Relaxed structures: Zr3TiMo2N6

One point defect at a time was put into Zr3TiMo2N6: N vacancy (next to 1 Mo, 2 Ti and 3 Zr); N vacancy (next to 2 Mo, 1 Ti and 3 Zr); Mo-on-Zr antisite (site 2 of 2). The perfect cell has 36 atoms. Its lattice was held, and the atoms relaxed.

Zr3TiMo2N6 (P-1), relaxed in r2SCAN:
{"group": "P-1", "cell": {"a": 3.053, "b": 5.639, "c": 8.022, "alpha": 90.19, "beta": 100.97, "gamma": 90.0}, "sites": [["Mo", "2i", 0.1796, 0.4976, 0.3586], ["N", "2i", 0.0542, 0.2492, 0.1083], ["N", "2i", 0.2784, 0.7528, 0.5574], ["N", "2i", 0.3857, 0.2634, 0.7716], ["Ti", "1d", 0.5, 0, 0], ["Zr", "1e", 0.5, 0.5, 0], ["Zr", "2i", 0.1594, 0.9964, 0.3182]]}

Zr3TiMo2N6 (P-1), relaxed in PBEsol:
{"group": "P-1", "cell": {"a": 3.014, "b": 5.659, "c": 7.897, "alpha": 90.06, "beta": 101.0, "gamma": 90.0}, "sites": [["Mo", "2i", 0.1774, 0.4982, 0.3542], ["N", "2i", 0.0544, 0.2477, 0.1086], ["N", "2i", 0.2785, 0.7468, 0.5575], ["N", "2i", 0.3854, 0.2627, 0.771], ["Ti", "1d", 0.5, 0, 0], ["Zr", "1e", 0.5, 0.5, 0], ["Zr", "2i", 0.1611, 0.9973, 0.322]]}

A neutral N vacancy (next to 1 Mo, 2 Ti and 3 Zr) in Zr3TiMo2N6 (P-1), 36-atom cell, relaxed in r2SCAN:
35
Lattice="-0.01 3.0529 -5.639 -7.8755 -1.5265 -0.0122 0.01 6.1059 5.639" pbc="T T T"
N -6.07 3.068 -4.122
Zr -0.054 1.56 -2.891
Zr -0.034 4.564 -2.868
Mo -5.052 1.487 -2.78
Mo -2.878 3.082 -2.767
Mo -5.051 4.558 -2.791
N -1.819 1.527 -1.483
N -7.034 4.566 -1.467
N -1.812 4.585 -1.465
N -7.016 1.518 -1.447
N -4.447 3.034 -1.371
N -4.412 6.123 -1.385
N -4.37 -0.012 -1.349
Ti -7.844 0.063 -0.133
Ti -0.004 4.571 -0.051
Ti -7.851 6.034 -0.125
Zr -2.499 0.002 0.031
Zr -5.355 1.516 0.042
Zr -2.496 3.041 -0.001
Zr -5.373 4.58 0.015
Zr -2.511 6.123 -0.008
Zr -5.446 7.631 0.048
N -0.816 3.041 1.357
N -3.494 4.587 1.385
N -0.832 6.111 1.359
N -3.429 1.528 1.451
N -6.048 3.057 1.487
N -6.081 6.08 1.495
N -3.451 7.638 1.454
Zr -7.857 3.063 2.752
Mo -2.828 3.106 2.831
Mo -5.055 4.628 2.836
Mo -2.817 6.04 2.844
N -7.006 4.604 4.156
N -1.76 4.574 4.164

A neutral N vacancy (next to 1 Mo, 2 Ti and 3 Zr) in Zr3TiMo2N6 (P-1), 36-atom cell, relaxed in PBEsol:
35
Lattice="-0.0033 3.0138 -5.6589 -7.7518 -1.5069 -0.0031 0.0033 6.0276 5.6589" pbc="T T T"
N -5.985 3.024 -4.155
Zr -0.016 4.523 -2.858
Mo -5.002 1.493 -2.798
Mo -2.8 3.022 -2.772
Mo -5.018 4.503 -2.803
N -1.774 1.511 -1.484
N -1.784 4.519 -1.476
N -4.305 -0.005 -1.397
N -6.895 1.501 -1.432
N -4.37 3.004 -1.409
N -6.919 4.509 -1.449
N -4.34 6.036 -1.419
Ti -7.725 0.084 -0.115
Ti -7.731 5.936 -0.11
Zr -2.499 0.004 0.024
Zr -5.233 1.5 0.04
Zr -2.488 3 0.007
Zr -5.251 4.516 0.02
Ti -0.003 4.513 -0.033
Zr -2.501 6.04 -0.005
Zr -5.316 7.537 0.039
N -0.813 2.998 1.377
N -3.432 4.525 1.436
N -0.823 6.041 1.371
N -3.375 1.499 1.487
N -5.963 3.018 1.491
N -5.99 6.009 1.487
N -3.402 7.542 1.471
Zr -7.748 3.025 2.781
Mo -2.752 3.048 2.848
Mo -5.014 4.547 2.844
Zr -0.022 7.547 2.776
Mo -2.742 5.992 2.85
N -6.911 4.544 4.208
N -1.745 4.517 4.189

A neutral N vacancy (next to 2 Mo, 1 Ti and 3 Zr) in Zr3TiMo2N6 (P-1), 36-atom cell, relaxed in r2SCAN:
35
Lattice="-0.01 3.0529 -5.639 -7.8755 -1.5265 -0.0122 0.01 6.1059 5.639" pbc="T T T"
N -0.864 3.059 -4.216
N -6.05 3.07 -4.131
Mo -2.864 3.07 -2.94
Mo -4.954 1.508 -2.832
Zr -7.863 3.035 -2.767
Mo -5.058 4.699 -2.85
Zr -0.152 1.531 -2.713
N -4.391 3.089 -1.476
N -1.824 4.587 -1.537
N -4.394 -0.028 -1.448
N -7.044 4.61 -1.386
N -4.364 6.093 -1.38
N -7.093 1.498 -1.342
Zr -2.446 0.022 -0.119
Zr -2.458 3.05 -0.093
Zr -2.493 6.1 -0.053
Zr -5.332 1.531 -0.018
Ti -7.843 3.069 0.042
Zr -5.362 4.576 0.002
Zr -5.355 7.624 0.02
Ti -7.781 -0.003 0.126
Ti -7.837 6.092 0.077
N -3.49 1.565 1.322
N -3.44 7.649 1.327
N -0.845 3.046 1.44
N -3.479 4.525 1.36
N -0.874 6.11 1.427
N -6.119 3.049 1.463
N -6.085 6.095 1.534
Mo -2.848 6.13 2.728
Mo -2.823 3.01 2.769
Mo -5.064 4.477 2.816
Zr -0.033 4.608 2.868
N -1.853 4.551 4.103
N -7.06 4.579 4.306

A neutral N vacancy (next to 2 Mo, 1 Ti and 3 Zr) in Zr3TiMo2N6 (P-1), 36-atom cell, relaxed in PBEsol:
35
Lattice="-0.0033 3.0138 -5.6589 -7.7518 -1.5069 -0.0031 0.0033 6.0276 5.6589" pbc="T T T"
N -5.965 3.022 -4.157
N -0.851 3.022 -4.229
Mo -2.774 3.046 -2.923
Mo -4.954 1.486 -2.836
Zr -0.061 1.505 -2.769
Zr -0.002 4.503 -2.773
Mo -5.002 4.583 -2.85
N -4.313 -0.013 -1.468
N -4.309 3.031 -1.484
N -1.803 4.516 -1.518
N -6.929 4.539 -1.385
N -4.31 6.022 -1.435
N -6.958 1.48 -1.342
Zr -2.455 -0.002 -0.077
Zr -2.463 3.021 -0.058
Zr -5.214 1.513 -0.006
Ti -7.726 3.024 0.047
Zr -5.255 4.517 0
Zr -2.489 6.03 -0.044
Zr -5.238 7.53 0.009
Ti -7.649 -0.001 0.124
Ti -7.733 6.018 0.061
N -3.431 1.529 1.382
N -0.836 3.006 1.434
N -3.426 4.485 1.405
N -0.865 6.031 1.426
N -3.405 7.551 1.39
N -6.007 3.01 1.467
N -6 6.022 1.516
Mo -2.743 2.985 2.793
Mo -5.024 4.476 2.824
Mo -2.778 6.028 2.752
Zr -0.018 4.546 2.867
N -1.818 4.512 4.134
N -6.955 4.528 4.324

A neutral Mo-on-Zr antisite (site 2 of 2) in Zr3TiMo2N6 (P-1), 36-atom cell, relaxed in r2SCAN:
{"group": "P-1", "cell": {"a": 6.412, "b": 8.022, "c": 8.311, "alpha": 98.16, "beta": 104.29, "gamma": 95.03}, "sites": [["Mo", "1d", 0.5, 0, 0], ["Mo", "2i", 0.0589, 0.3659, 0.5557], ["Mo", "2i", 0.2925, 0.6544, 0.7931], ["Mo", "2i", 0.4072, 0.3473, 0.907], ["N", "2i", 0.0506, 0.2306, 0.7841], ["N", "2i", 0.0634, 0.4364, 0.3169], ["N", "2i", 0.1505, 0.8952, 0.9095], ["N", "2i", 0.1814, 0.1077, 0.4345], ["N", "2i", 0.2568, 0.5515, 0.0124], ["N", "2i", 0.2901, 0.7716, 0.5523], ["N", "2i", 0.3696, 0.2159, 0.1204], ["N", "2i", 0.4092, 0.4443, 0.665], ["N", "2i", 0.4692, 0.8942, 0.2288], ["Ti", "1f", 0.5, 0, 0.5], ["Ti", "2i", 0.17, 0.0008, 0.1676], ["Zr", "2i", 0.0528, 0.3201, 0.0523], ["Zr", "2i", 0.178, 0.9996, 0.6775], ["Zr", "2i", 0.2778, 0.68, 0.2838], ["Zr", "2i", 0.3864, 0.3201, 0.3905]]}

A neutral Mo-on-Zr antisite (site 2 of 2) in Zr3TiMo2N6 (P-1), 36-atom cell, relaxed in PBEsol:
{"group": "P-1", "cell": {"a": 6.411, "b": 7.897, "c": 8.268, "alpha": 98.04, "beta": 105.15, "gamma": 95.1}, "sites": [["Mo", "1d", 0.5, 0, 0], ["Mo", "2i", 0.0592, 0.3595, 0.5573], ["Mo", "2i", 0.2867, 0.6564, 0.7868], ["Mo", "2i", 0.4012, 0.3439, 0.9011], ["N", "2i", 0.0492, 0.2303, 0.7844], ["N", "2i", 0.0637, 0.4381, 0.3206], ["N", "2i", 0.1538, 0.8953, 0.9089], ["N", "2i", 0.1823, 0.1083, 0.4353], ["N", "2i", 0.2613, 0.5532, 0.0091], ["N", "2i", 0.2898, 0.7711, 0.5508], ["N", "2i", 0.3726, 0.2168, 0.119], ["N", "2i", 0.4055, 0.4439, 0.6644], ["N", "2i", 0.471, 0.8946, 0.2271], ["Ti", "1f", 0.5, 0, 0.5], ["Ti", "2i", 0.1683, 0.9999, 0.1668], ["Zr", "2i", 0.0538, 0.3232, 0.0533], ["Zr", "2i", 0.1762, 0.9997, 0.6759], ["Zr", "2i", 0.2779, 0.677, 0.2817], ["Zr", "2i", 0.3868, 0.3225, 0.3893]]}
